Relaxed structures: AuCu2

The amount of Ag in AuCu2 was varied, by putting it in place of one Au atom in cells of 36 and 12 atoms. In each cell the atoms and the lattice relaxed.

AuCu2 (P63/mmc), relaxed in r2SCAN+SOC:
{"group": "P6_3/mmc", "cell": {"a": 4.878, "c": 7.784}, "sites": [["Au", "4f", "1/3", "2/3", 0.5613], ["Cu", "2a", 0, 0, 0], ["Cu", "6h", 0.1693, 0.3386, 0.25]]}

AuCu2 (P63/mmc), relaxed in HSE06:
{"group": "P6_3/mmc", "cell": {"a": 4.932, "c": 7.859}, "sites": [["Au", "4f", "1/3", "2/3", 0.5619], ["Cu", "2a", 0, 0, 0], ["Cu", "6h", 0.1696, 0.3391, 0.25]]}

AuCu2 (P63/mmc), relaxed in HISS:
{"group": "P6_3/mmc", "cell": {"a": 4.92, "c": 7.866}, "sites": [["Au", "4f", "1/3", "2/3", 0.5622], ["Cu", "2a", 0, 0, 0], ["Cu", "6h", 0.1696, 0.3391, 0.25]]}

Ag substituting for Au in AuCu2 (P63/mmc), 8.33% Ag, relaxed in r2SCAN:
{"group": "P31m", "cell": {"a": 8.458, "c": 7.808}, "sites": [["Ag", "1a", 0, 0, 0.4376], ["Au", "1a", 0, 0, 0.0645], ["Au", "2b", "1/3", "2/3", 0.0609], ["Au", "2b", "1/3", "2/3", 0.4395], ["Au", "3c", 0, 0.3288, 0.5602], ["Au", "3c", 0, 0.3332, 0.938], ["Cu", "3c", 0, 0.4971, 0.2519], ["Cu", "3c", 0, 0.6637, 0.0003], ["Cu", "3c", 0, 0.6675, 0.5001], ["Cu", "3c", 0, 0.8356, 0.7525], ["Cu", "6d", 0.1647, 0.334, 0.2488], ["Cu", "6d", 0.169, 0.6663, 0.7492]]}

Ag substituting for Au in AuCu2 (P63/mmc), 8.33% Ag, relaxed in PBEsol:
{"group": "P31m", "cell": {"a": 8.402, "c": 7.764}, "sites": [["Ag", "1a", 0, 0, 0.5624], ["Au", "1a", 0, 0, 0.9356], ["Au", "2b", "1/3", "2/3", 0.5612], ["Au", "2b", "1/3", "2/3", 0.9387], ["Au", "3c", 0, 0.6669, 0.0622], ["Au", "3c", 0, 0.6703, 0.4391], ["Cu", "3c", 0, 0.1642, 0.248], ["Cu", "3c", 0, 0.3326, 0.5], ["Cu", "3c", 0, 0.3357, 0.9998], ["Cu", "3c", 0, 0.5029, 0.7484], ["Cu", "6d", 0.1645, 0.8306, 0.751], ["Cu", "6d", 0.1691, 0.5028, 0.2507]]}

Ag substituting for Au in AuCu2 (P63/mmc), 8.33% Ag, relaxed in r2SCAN+SOC:
{"group": "P31m", "cell": {"a": 8.446, "c": 7.794}, "sites": [["Ag", "1a", 0, 0, 0.4376], ["Au", "1a", 0, 0, 0.0644], ["Au", "2b", "1/3", "2/3", 0.0609], ["Au", "2b", "1/3", "2/3", 0.4391], ["Au", "3c", 0, 0.3291, 0.5606], ["Au", "3c", 0, 0.3332, 0.9379], ["Cu", "3c", 0, 0.497, 0.2521], ["Cu", "3c", 0, 0.6635, 0.0003], ["Cu", "3c", 0, 0.6677, 0.5001], ["Cu", "3c", 0, 0.8357, 0.7527], ["Cu", "6d", 0.1647, 0.3341, 0.2487], ["Cu", "6d", 0.1691, 0.6664, 0.7491]]}

Ag substituting for Au in AuCu2 (P63/mmc), 8.33% Ag, relaxed in HSE06:
{"group": "P31m", "cell": {"a": 8.528, "c": 7.893}, "sites": [["Ag", "1a", 0, 0, 0.4373], ["Au", "1a", 0, 0, 0.0647], ["Au", "2b", "1/3", "2/3", 0.0611], ["Au", "2b", "1/3", "2/3", 0.4384], ["Au", "3c", 0, 0.3299, 0.5613], ["Au", "3c", 0, 0.3333, 0.9375], ["Cu", "3c", 0, 0.497, 0.2522], ["Cu", "3c", 0, 0.6635, 0.0003], ["Cu", "3c", 0, 0.6677, 0.5001], ["Cu", "3c", 0, 0.8357, 0.7529], ["Cu", "6d", 0.1646, 0.3343, 0.2486], ["Cu", "6d", 0.1694, 0.6668, 0.7491]]}

Ag substituting for Au in AuCu2 (P63/mmc), 25% Ag, relaxed in r2SCAN:
12
Lattice="4.881 0 0 -2.4405 4.227 0 0 0 7.8187" pbc="T T T"
Au 2.44 1.409 0.491
Cu 0 1.429 1.948
Cu -1.203 3.513 1.948
Cu 1.203 3.513 1.948
Au 2.44 1.409 3.458
Cu 0 0 3.908
Ag 0 2.818 4.383
Cu 1.239 0.715 5.867
Cu 3.642 0.715 5.867
Cu 2.44 2.797 5.867
Au 0 2.818 7.325
Cu 0 0 7.812

Ag substituting for Au in AuCu2 (P63/mmc), 25% Ag, relaxed in PBEsol:
12
Lattice="4.8476 0 0 -2.4238 4.1982 0 0 0 7.7745" pbc="T T T"
Au 2.424 1.399 0.489
Cu 0 1.42 1.939
Cu -1.194 3.488 1.939
Cu 1.194 3.488 1.939
Au 2.424 1.399 3.429
Cu 0 0 3.886
Ag 0 2.799 4.362
Cu 1.231 0.711 5.833
Cu 3.617 0.711 5.833
Cu 2.424 2.777 5.833
Au 0 2.799 7.284
Cu 0 0 7.769

Ag substituting for Au in AuCu2 (P63/mmc), 25% Ag, relaxed in r2SCAN+SOC:
12
Lattice="4.875 0 0 -2.4375 4.2218 0 0 0 7.8083" pbc="T T T"
Au 2.437 1.407 0.492
Cu 0 1.427 1.945
Cu -1.201 3.508 1.945
Cu 1.201 3.508 1.945
Au 2.437 1.407 3.448
Cu 0 0 3.903
Ag 0 2.815 4.38
Cu 1.238 0.715 5.86
Cu 3.637 0.715 5.86
Cu 2.437 2.792 5.86
Au 0 2.815 7.319
Cu 0 0 7.8

Ag substituting for Au in AuCu2 (P63/mmc), 25% Ag, relaxed in HSE06:
12
Lattice="4.9304 0 0 -2.4652 4.2698 0 0 0 7.8911" pbc="T T T"
Au 2.465 1.423 0.499
Cu 0 1.445 1.964
Cu -1.214 3.548 1.964
Cu 1.214 3.548 1.964
Au 2.465 1.423 3.476
Cu 0 0 3.944
Ag 0 2.847 4.431
Cu 1.254 0.724 5.923
Cu 3.676 0.724 5.923
Cu 2.465 2.822 5.923
Au 0 2.847 7.401
Cu 0 0 7.882

Ag substituting for Au in AuCu2 (P63/mmc), 25% Ag, relaxed in HISS:
12
Lattice="4.9222 0 0 -2.4611 4.2627 0 0 0 7.8925" pbc="T T T"
Au 2.461 1.421 0.5
Cu 0 1.442 1.963
Cu -1.212 3.542 1.963
Cu 1.212 3.542 1.963
Au 2.461 1.421 3.472
Cu 0 0 3.945
Ag 0 2.842 4.434
Cu 1.253 0.723 5.924
Cu 3.67 0.723 5.924
Cu 2.461 2.816 5.924
Au 0 2.842 7.404
Cu 0 0 7.882
